Relaxed structures: V5Pd

Biaxial strain was applied to V5Pd in the (001) plane. Positive strain is tensile. The atoms and the rest of the lattice relaxed, so that the only stress is the imposed one.

V5Pd (P4/mmm), -0.8% biaxial strain in the (001) plane, relaxed in r2SCAN (VASP):
{"group": "P4/mmm", "cell": {"a": 2.977, "c": 9.105}, "sites": [["Pd", "1d", 0.5, 0.5, 0.5], ["V", "1a", 0, 0, 0], ["V", "2g", 0, 0, 0.3162], ["V", "2h", 0.5, 0.5, 0.1651]]}

V5Pd (P4/mmm), -0.8% biaxial strain in the (001) plane, relaxed in PBEsol (GPAW):
{"group": "P4/mmm", "cell": {"a": 2.961, "c": 9.053}, "sites": [["Pd", "1d", 0.5, 0.5, 0.5], ["V", "1a", 0, 0, 0], ["V", "2g", 0, 0, 0.3162], ["V", "2h", 0.5, 0.5, 0.1649]]}

V5Pd (P4/mmm), +0.8% biaxial strain in the (001) plane, relaxed in r2SCAN (VASP):
{"group": "P4/mmm", "cell": {"a": 3.025, "c": 8.956}, "sites": [["Pd", "1d", 0.5, 0.5, 0.5], ["V", "1a", 0, 0, 0], ["V", "2g", 0, 0, 0.317], ["V", "2h", 0.5, 0.5, 0.1658]]}

V5Pd (P4/mmm), +0.8% biaxial strain in the (001) plane, relaxed in PBEsol (GPAW):
{"group": "P4/mmm", "cell": {"a": 3.009, "c": 8.897}, "sites": [["Pd", "1d", 0.5, 0.5, 0.5], ["V", "1a", 0, 0, 0], ["V", "2g", 0, 0, 0.3171], ["V", "2h", 0.5, 0.5, 0.1658]]}

V5Pd (P4/mmm), +1.6% biaxial strain in the (001) plane, relaxed in r2SCAN (VASP):
{"group": "P4/mmm", "cell": {"a": 3.049, "c": 8.888}, "sites": [["Pd", "1d", 0.5, 0.5, 0.5], ["V", "1a", 0, 0, 0], ["V", "2g", 0, 0, 0.3173], ["V", "2h", 0.5, 0.5, 0.166]]}

V5Pd (P4/mmm), +1.6% biaxial strain in the (001) plane, relaxed in PBEsol (GPAW):
{"group": "P4/mmm", "cell": {"a": 3.033, "c": 8.828}, "sites": [["Pd", "1d", 0.5, 0.5, 0.5], ["V", "1a", 0, 0, 0], ["V", "2g", 0, 0, 0.3176], ["V", "2h", 0.5, 0.5, 0.1662]]}

V5Pd (P4/mmm), +1.6% biaxial strain in the (001) plane, other dimensions held, relaxed in r2SCAN (VASP):
{"group": "P4/mmm", "cell": {"a": 3.049, "c": 9.028}, "sites": [["Pd", "1d", 0.5, 0.5, 0.5], ["V", "1a", 0, 0, 0], ["V", "2g", 0, 0, 0.3167], ["V", "2h", 0.5, 0.5, 0.1658]]}

V5Pd (P4/mmm), +1.6% biaxial strain in the (001) plane, other dimensions held, relaxed in PBEsol (GPAW):
{"group": "P4/mmm", "cell": {"a": 3.033, "c": 8.97}, "sites": [["Pd", "1d", 0.5, 0.5, 0.5], ["V", "1a", 0, 0, 0], ["V", "2g", 0, 0, 0.3169], ["V", "2h", 0.5, 0.5, 0.1659]]}
